Relaxed structures: Sc2AuGaTe5

One point defect at a time was put into Sc2AuGaTe5: Te vacancy (site 3 of 5); Sc-on-Au antisite; Au interstitial. The perfect cell has 36 atoms. Its lattice was held, and the atoms relaxed.

Sc2AuGaTe5 (P3m1), relaxed in rev-vdW-DF2 (VASP):
{"group": "P3m1", "cell": {"a": 4.136, "c": 16.767}, "sites": [["Au", "1b", "1/3", "2/3", 0.9032], ["Ga", "1c", "2/3", "1/3", 0.094], ["Sc", "1a", 0, 0, 0.3151], ["Sc", "1a", 0, 0, 0.6883], ["Te", "1a", 0, 0, 0.9972], ["Te", "1b", "1/3", "2/3", 0.202], ["Te", "1b", "1/3", "2/3", 0.5952], ["Te", "1c", "2/3", "1/3", 0.4067], ["Te", "1c", "2/3", "1/3", 0.7984]]}

A neutral Te vacancy (site 3 of 5) in Sc2AuGaTe5 (P3m1), 36-atom cell, relaxed in rev-vdW-DF2 (VASP):
{"group": "P3m1", "cell": {"a": 8.273, "c": 16.767}, "sites": [["Au", "1c", "2/3", "1/3", 0.0902], ["Au", "3d", 0.1644, 0.3288, 0.0993], ["Ga", "1a", 0, 0, 0.903], ["Ga", "3d", 0.006, 0.503, 0.9079], ["Sc", "1b", "1/3", "2/3", 0.3093], ["Sc", "1b", "1/3", "2/3", 0.6855], ["Sc", "3d", 0.3349, 0.1674, 0.6857], ["Sc", "3d", 0.3539, 0.177, 0.3116], ["Te", "1a", 0, 0, 0.5945], ["Te", "1b", "1/3", "2/3", 0.0019], ["Te", "1c", "2/3", "1/3", 0.4121], ["Te", "1c", "2/3", "1/3", 0.7992], ["Te", "3d", 0.0013, 0.5006, 0.5937], ["Te", "3d", 0.1623, 0.3246, 0.397], ["Te", "3d", 0.1665, 0.3331, 0.799], ["Te", "3d", 0.3232, 0.1616, 0.0074], ["Te", "3d", 0.501, 0.002, 0.1992]]}

A neutral Sc-on-Au antisite in Sc2AuGaTe5 (P3m1), 36-atom cell, relaxed in rev-vdW-DF2 (VASP):
{"group": "P3m1", "cell": {"a": 8.273, "c": 16.767}, "sites": [["Au", "3d", 0.0057, 0.5029, 0.0918], ["Ga", "1b", "1/3", "2/3", 0.9015], ["Ga", "3d", 0.3351, 0.1675, 0.9027], ["Sc", "1a", 0, 0, 0.1172], ["Sc", "1c", "2/3", "1/3", 0.3174], ["Sc", "1c", "2/3", "1/3", 0.6834], ["Sc", "3d", 0.1668, 0.3337, 0.314], ["Sc", "3d", 0.167, 0.3339, 0.6837], ["Te", "1a", 0, 0, 0.4067], ["Te", "1a", 0, 0, 0.7958], ["Te", "1b", "1/3", "2/3", 0.1999], ["Te", "1b", "1/3", "2/3", 0.5917], ["Te", "1c", "2/3", "1/3", 0.0039], ["Te", "3d", 0.0018, 0.5009, 0.4067], ["Te", "3d", 0.1595, 0.3191, 0.0019], ["Te", "3d", 0.3331, 0.1666, 0.5922], ["Te", "3d", 0.3399, 0.17, 0.2051], ["Te", "3d", 0.5009, 0.0018, 0.7961]]}

A neutral Au interstitial in Sc2AuGaTe5 (P3m1), 36-atom cell, relaxed in rev-vdW-DF2 (VASP):
37
Lattice="8.2729 0 0 -4.1365 7.1646 0 0 0 16.7669" pbc="T T T"
Te -1.858 3.704 0.331
Au 2.011 1.161 1.38
Au 6.181 1.26 1.496
Au 4.182 4.723 1.496
Te 2.448 6.19 3.084
Te 0.121 2.2 3.296
Te -2.17 6.17 3.296
Te 4.082 2.357 3.372
Au 0.194 4.888 3.665
Sc 6.161 3.557 5.092
Sc 0.053 0.03 5.327
Sc 4.076 0.13 5.257
Sc 2.151 3.465 5.257
Te 6.207 1.232 6.731
Te 0.001 4.777 6.673
Te 4.17 4.759 6.731
Te 2.082 1.202 6.9
Te -0.071 2.395 9.707
Te 4.146 2.394 9.696
Te -2.098 5.906 9.707
Te 2.066 5.969 9.731
Sc 0.036 0.021 11.229
Sc 4.075 0.004 11.191
Sc 2.041 3.527 11.191
Sc 6.162 3.558 11.295
Te 6.162 0.983 13.024
Te 0.075 4.82 13.043
Te 3.932 4.845 13.024
Te 2.114 1.221 13.153
Au 6.03 3.481 14.377
Ga 1.994 5.928 15.034
Ga 0.166 2.305 15.061
Ga -2.058 6.156 15.061
Ga 3.877 2.238 15.257
Te 4.068 7.125 16.5
Te 1.992 3.624 16.692
Te -0.002 7.078 16.692
